Relaxed structures from a DFT study of interstitial H in Ga2O3 (R-3c)

They can include metastable forms, forms that only their symmetry keeps from distorting, and reference structures, such as a clean host or a free molecule. Many lattices were held, and may come from another functional.

A supercell with the defect (32 Ga, 1 H and 48 O atoms, charge +1), relaxed in r2SCAN:
81
Lattice="-4.9964 -8.6539 0 -9.9927 0 0 -4.9964 -2.8846 -8.9768" pbc="T T T"
Ga -14.997 -8.645 -8.678
Ga -9.989 -8.636 -8.673
Ga -12.521 -4.342 -8.71
Ga -7.48 -4.322 -8.726
O -9.027 -10.08 -7.853
O -11.739 -8.753 -7.869
O -14.231 -7.073 -7.856
O -6.516 -5.756 -7.858
O -14.242 -4.455 -7.858
O -11.824 -2.745 -7.89
O -6.728 -2.743 -7.874
O -14.014 -10.098 -7.841
O -16.735 -8.782 -7.846
O -9.234 -7.044 -7.845
O -11.49 -5.735 -7.849
O -9.187 -4.367 -7.768
Ga -10.144 -2.816 -7.121
Ga -12.487 -7.175 -7.028
Ga -7.487 -7.197 -7.027
Ga -4.994 -2.888 -7.029
Ga -12.434 -10.021 -6.495
H -8.291 -3.58 -6.465
Ga -17.527 -10.069 -6.434
Ga -14.989 -5.772 -6.437
Ga -9.98 -5.758 -6.412
O -8.3 -2.972 -5.681
O -15.735 -10.259 -5.636
O -10.742 -10.223 -5.614
O -13.241 -8.531 -5.619
O -8.262 -8.511 -5.604
O -15.969 -7.219 -5.609
O -10.974 -7.203 -5.609
O -13.243 -5.904 -5.616
O -8.234 -5.885 -5.589
O -10.737 -4.163 -5.611
O -5.739 -4.212 -5.59
O -13.472 -2.882 -5.61
Ga -14.978 -8.67 -4.802
Ga -10.001 -8.649 -4.776
Ga -12.505 -4.336 -4.785
Ga -7.402 -4.412 -4.637
Ga -12.488 -7.213 -4.19
Ga -7.495 -7.246 -4.191
Ga -10.054 -2.924 -4.16
Ga -4.981 -2.881 -4.191
O -11.509 -8.661 -3.369
O -6.498 -8.681 -3.383
O -14.227 -7.36 -3.372
O -9.234 -7.343 -3.359
O -11.732 -5.635 -3.371
O -9.003 -4.324 -3.366
O -4.017 -4.336 -3.359
O -11.766 -3.02 -3.356
O -9.217 -1.364 -3.437
O -4.244 -1.309 -3.366
O -6.735 -5.685 -3.315
O -6.714 -3.032 -3.336
Ga -7.499 -1.45 -2.556
Ga -9.996 -5.775 -2.536
Ga -4.979 -5.787 -2.528
Ga -2.512 -1.438 -2.547
Ga -14.997 -8.656 -1.963
Ga -10.003 -8.654 -1.95
Ga -12.498 -4.323 -1.944
Ga -7.494 -4.33 -1.884
O -13.26 -8.797 -1.155
O -8.253 -8.784 -1.131
O -10.76 -7.087 -1.114
O -5.75 -7.087 -1.125
O -13.479 -5.763 -1.118
O -8.489 -5.773 -1.111
O -10.755 -4.459 -1.125
O -5.752 -4.464 -1.103
O -8.263 -2.755 -1.12
O -3.27 -2.747 -1.105
O -10.974 -1.451 -1.145
O -5.974 -1.439 -1.102
Ga -12.513 -7.213 -0.316
Ga -7.49 -7.215 -0.323
Ga -10.007 -2.889 -0.291
Ga -5.006 -2.889 -0.292

A supercell with the defect (64 Ga, 1 H and 96 O atoms, charge +1), relaxed in r2SCAN:
161
Lattice="9.9927 -5.7693 -4.4884 0 11.5386 -4.4884 9.9927 5.7693 4.4884" pbc="T T T"
Ga 10.009 5.763 -7.029
H 6.696 5.066 -6.464
Ga 7.558 7.277 -6.499
Ga 10.002 2.882 -6.434
Ga 12.496 7.209 -6.444
O 6.694 5.679 -5.682
O 9.011 1.444 -5.606
O 6.754 2.775 -5.588
O 11.744 2.752 -5.611
O 9.258 4.443 -5.588
O 11.517 5.768 -5.61
O 9.25 7.082 -5.617
O 14.23 7.078 -5.607
O 6.742 8.767 -5.622
O 11.736 8.783 -5.614
O 16.717 8.797 -5.595
O 4.019 10.083 -5.613
O 14.02 10.103 -5.592
Ga 9.998 -0.002 -4.788
Ga 12.502 4.325 -4.783
Ga 5.004 8.636 -4.794
Ga 14.978 8.641 -4.789
Ga 9.992 8.653 -4.784
Ga 7.596 4.243 -4.633
Ga 10.005 -2.885 -4.209
Ga 7.492 1.412 -4.193
Ga 12.491 1.444 -4.191
Ga 4.939 5.729 -4.157
Ga 10.023 5.774 -4.19
Ga 14.996 5.779 -4.19
Ga 2.509 10.092 -4.193
Ga 7.498 10.088 -4.191
Ga 12.464 10.077 -4.222
Ga 17.506 10.102 -4.241
O 10.981 -4.327 -3.37
O 8.252 -3 -3.39
O 13.252 -3.013 -3.363
O 10.749 -1.316 -3.374
O 8.483 -0.006 -3.367
O 13.476 0 -3.367
O 5.757 1.312 -3.362
O 10.754 1.31 -3.365
O 3.264 3.023 -3.375
O 13.254 3.015 -3.368
O 5.992 4.33 -3.366
O 10.987 4.324 -3.358
O 15.973 4.333 -3.37
O 3.227 5.636 -3.361
O 13.259 5.648 -3.365
O 18.239 5.647 -3.366
O 0.753 7.342 -3.363
O 5.779 7.286 -3.432
O 10.766 7.348 -3.369
O 15.751 7.377 -3.362
O 3.494 8.633 -3.379
O 8.477 8.64 -3.373
O 13.497 8.682 -3.361
O 18.469 8.67 -3.364
O 5.757 9.943 -3.37
O 0.767 9.963 -3.363
O 10.739 9.965 -3.372
O 3.263 11.664 -3.368
O 8.245 11.664 -3.365
O 13.163 11.672 -3.397
O 18.264 11.676 -3.385
O 5.979 12.976 -3.359
O 15.967 12.979 -3.357
O 8.261 2.97 -3.313
O 8.284 5.62 -3.34
O 15.799 10.057 -3.278
Ga 12.486 -1.44 -2.552
Ga 14.841 11.61 -2.632
Ga 7.49 -1.427 -2.541
Ga 4.999 2.88 -2.532
Ga 10.018 2.876 -2.518
Ga 14.992 2.888 -2.545
Ga 2.49 7.215 -2.53
Ga 7.498 7.2 -2.543
Ga 12.506 7.223 -2.539
Ga 17.496 7.224 -2.538
Ga 5.001 11.527 -2.541
Ga 9.982 11.537 -2.541
Ga 9.988 -0.004 -1.951
Ga 14.985 0.004 -1.956
Ga 12.496 4.337 -1.95
Ga 17.488 4.336 -1.956
Ga 4.992 8.654 -1.953
Ga 9.991 8.653 -1.952
Ga 4.994 -0.003 -1.946
Ga 2.494 4.322 -1.945
Ga 7.502 4.324 -1.877
Ga 15.002 8.668 -1.93
Ga 7.489 12.987 -1.943
Ga 12.448 13.003 -1.944
O 9.005 -1.449 -1.127
O 1.747 -0.132 -1.124
O 6.734 -0.139 -1.12
O 11.729 -0.134 -1.138
O 16.73 -0.125 -1.13
O 4.241 1.571 -1.121
O 9.24 1.566 -1.11
O 14.229 1.57 -1.114
O 1.518 2.88 -1.127
O 6.511 2.878 -1.11
O 11.51 2.894 -1.12
O 16.502 2.889 -1.127
O 4.241 4.196 -1.128
O 9.245 4.195 -1.102
O 14.233 4.2 -1.122
O 19.228 4.198 -1.13
O 1.744 5.898 -1.119
O 6.734 5.901 -1.119
O 11.742 5.908 -1.122
O 16.725 5.907 -1.125
O 4.023 7.206 -1.136
O 9.011 7.211 -1.125
O 14.014 7.226 -1.121
O 6.732 8.515 -1.14
O 11.738 8.53 -1.132
O 4.242 10.225 -1.127
O 9.231 10.226 -1.126
O 14.247 10.264 -1.123
O 6.509 11.542 -1.119
O 11.503 11.543 -1.123
O 14.245 12.82 -1.146
O 9.228 12.854 -1.118
O 11.729 14.56 -1.112
Ga 2.501 1.438 -0.298
Ga 7.498 1.429 -0.289
Ga 12.473 1.447 -0.313
Ga 17.492 1.448 -0.332
Ga 4.991 5.768 -0.294
Ga 10.004 5.779 -0.294
Ga 14.986 5.774 -0.295
Ga 7.49 10.092 -0.303
Ga 12.474 10.095 -0.298
Ga 9.99 14.423 -0.287
Ga 4.996 2.879 0.301
Ga 9.985 2.891 0.31
Ga 14.986 2.896 0.286
Ga 7.494 7.214 0.293
Ga 12.496 7.216 0.296
Ga 9.984 11.54 0.297
O 10.958 1.452 1.128
O 13.247 2.747 1.129
O 8.242 2.755 1.13
O 5.752 4.457 1.12
O 10.756 4.461 1.126
O 15.747 4.459 1.12
O 8.48 5.774 1.118
O 13.478 5.773 1.121
O 5.754 7.083 1.121
O 10.755 7.086 1.117
O 8.247 8.788 1.113
O 10.971 10.095 1.117
Ga 7.494 4.336 1.93
Ga 12.497 4.332 1.946
Ga 9.988 8.656 1.938
Ga 10.003 5.769 2.535
O 9.013 4.325 3.356
O 9.24 7.344 3.354

A supercell with the defect (32 Ga, 1 H and 48 O atoms, charge +1), relaxed in HSE06:
81
Lattice="-4.9859 -8.6358 0 -9.9717 0 0 -4.9859 -2.8786 -8.9693" pbc="T T T"
Ga -14.96 -8.625 -8.668
Ga -9.962 -8.619 -8.663
Ga -12.49 -4.334 -8.702
Ga -7.46 -4.313 -8.716
O -11.707 -8.733 -7.862
O -14.193 -7.06 -7.85
O -6.499 -5.744 -7.853
O -14.205 -4.444 -7.853
O -11.791 -2.741 -7.888
O -6.708 -2.739 -7.869
O -13.982 -10.075 -7.837
O -9.004 -10.059 -7.849
O -16.694 -8.761 -7.841
O -9.208 -7.03 -7.84
O -11.462 -5.723 -7.845
O -9.162 -4.352 -7.76
Ga -10.119 -2.806 -7.123
Ga -12.454 -7.159 -7.027
Ga -7.466 -7.18 -7.027
Ga -4.978 -2.883 -7.03
Ga -12.4 -9.998 -6.488
H -8.271 -3.572 -6.461
Ga -17.487 -10.047 -6.427
Ga -14.952 -5.761 -6.429
Ga -9.953 -5.744 -6.403
O -8.272 -2.967 -5.679
O -15.698 -10.236 -5.636
O -10.714 -10.199 -5.611
O -13.208 -8.516 -5.615
O -8.24 -8.496 -5.6
O -15.927 -7.206 -5.607
O -10.943 -7.186 -5.606
O -13.211 -5.89 -5.612
O -8.212 -5.872 -5.586
O -10.711 -4.156 -5.604
O -5.72 -4.206 -5.586
O -13.435 -2.876 -5.607
Ga -14.94 -8.654 -4.805
Ga -9.975 -8.63 -4.778
Ga -12.474 -4.327 -4.786
Ga -7.378 -4.405 -4.635
Ga -12.456 -7.198 -4.183
Ga -7.473 -7.232 -4.186
Ga -10.028 -2.921 -4.152
Ga -4.964 -2.875 -4.186
O -6.481 -8.663 -3.381
O -11.482 -8.644 -3.368
O -14.191 -7.343 -3.37
O -9.208 -7.326 -3.358
O -11.7 -5.626 -3.369
O -8.98 -4.316 -3.364
O -4.004 -4.327 -3.357
O -11.735 -3.012 -3.353
O -9.193 -1.366 -3.437
O -4.227 -1.309 -3.364
O -6.714 -5.675 -3.317
O -6.693 -3.024 -3.335
Ga -7.48 -1.447 -2.562
Ga -9.969 -5.764 -2.539
Ga -4.963 -5.775 -2.532
Ga -2.501 -1.435 -2.55
Ga -14.962 -8.637 -1.959
Ga -9.977 -8.637 -1.946
Ga -12.466 -4.315 -1.939
Ga -7.474 -4.32 -1.878
O -13.229 -8.777 -1.158
O -8.231 -8.764 -1.131
O -10.732 -7.075 -1.115
O -5.734 -7.074 -1.126
O -13.444 -5.752 -1.119
O -8.462 -5.761 -1.111
O -5.736 -4.453 -1.103
O -10.728 -4.448 -1.124
O -8.241 -2.752 -1.121
O -3.259 -2.743 -1.103
O -10.944 -1.448 -1.145
O -5.953 -1.438 -1.103
Ga -12.481 -7.198 -0.323
Ga -7.469 -7.201 -0.329
Ga -9.981 -2.882 -0.295
Ga -4.991 -2.885 -0.297

A supercell with the defect (32 Ga, 1 H and 48 O atoms, charge +1), relaxed in PBEsol:
81
Lattice="-5.0039 -8.667 0 -10.0078 0 0 -5.0039 -2.889 -8.9679" pbc="T T T"
Ga -15.014 -8.655 -8.663
Ga -9.999 -8.651 -8.656
Ga -12.534 -4.351 -8.697
Ga -7.484 -4.326 -8.711
O -11.751 -8.77 -7.862
O -6.517 -5.764 -7.852
O -14.257 -4.463 -7.852
O -11.844 -2.746 -7.886
O -6.731 -2.743 -7.869
O -14.028 -10.111 -7.836
O -9.032 -10.095 -7.848
O -16.756 -8.795 -7.84
O -14.245 -7.08 -7.849
O -9.245 -7.049 -7.839
O -11.495 -5.743 -7.844
O -9.182 -4.36 -7.737
Ga -10.163 -2.808 -7.128
Ga -12.498 -7.189 -7.03
Ga -7.492 -7.205 -7.03
Ga -4.996 -2.893 -7.032
Ga -12.45 -10.046 -6.48
H -8.352 -3.607 -6.474
Ga -17.552 -10.082 -6.42
Ga -15.004 -5.782 -6.424
Ga -9.99 -5.765 -6.396
O -8.312 -2.982 -5.671
O -15.755 -10.275 -5.633
O -10.752 -10.242 -5.609
O -13.253 -8.545 -5.615
O -8.27 -8.522 -5.601
O -15.989 -7.23 -5.606
O -10.987 -7.213 -5.604
O -13.255 -5.916 -5.611
O -8.239 -5.899 -5.584
O -10.752 -4.168 -5.608
O -5.737 -4.218 -5.586
O -13.488 -2.885 -5.605
Ga -14.994 -8.683 -4.81
Ga -10.012 -8.663 -4.781
Ga -12.518 -4.342 -4.789
Ga -7.404 -4.418 -4.642
Ga -7.501 -7.256 -4.181
Ga -12.5 -7.224 -4.179
Ga -10.057 -2.931 -4.156
Ga -4.982 -2.885 -4.18
O -11.518 -8.675 -3.366
O -6.5 -8.693 -3.383
O -14.243 -7.372 -3.371
O -9.243 -7.356 -3.356
O -11.745 -5.642 -3.368
O -9.008 -4.332 -3.363
O -4.013 -4.342 -3.356
O -11.776 -3.026 -3.354
O -9.229 -1.364 -3.436
O -4.244 -1.309 -3.363
O -6.741 -5.691 -3.313
O -6.716 -3.037 -3.331
Ga -7.507 -1.452 -2.565
Ga -2.508 -1.44 -2.556
Ga -10.005 -5.785 -2.543
Ga -4.98 -5.796 -2.536
Ga -15.013 -8.67 -1.957
Ga -10.011 -8.668 -1.94
Ga -12.509 -4.329 -1.935
Ga -7.501 -4.337 -1.877
O -13.272 -8.814 -1.158
O -8.256 -8.799 -1.131
O -10.769 -7.097 -1.114
O -5.75 -7.098 -1.127
O -13.496 -5.77 -1.117
O -8.497 -5.781 -1.11
O -10.763 -4.468 -1.124
O -5.755 -4.476 -1.105
O -8.268 -2.758 -1.122
O -3.269 -2.748 -1.102
O -10.986 -1.453 -1.147
O -5.973 -1.442 -1.097
Ga -12.526 -7.223 -0.328
Ga -7.493 -7.225 -0.333
Ga -10.016 -2.892 -0.3
Ga -5.009 -2.902 -0.305
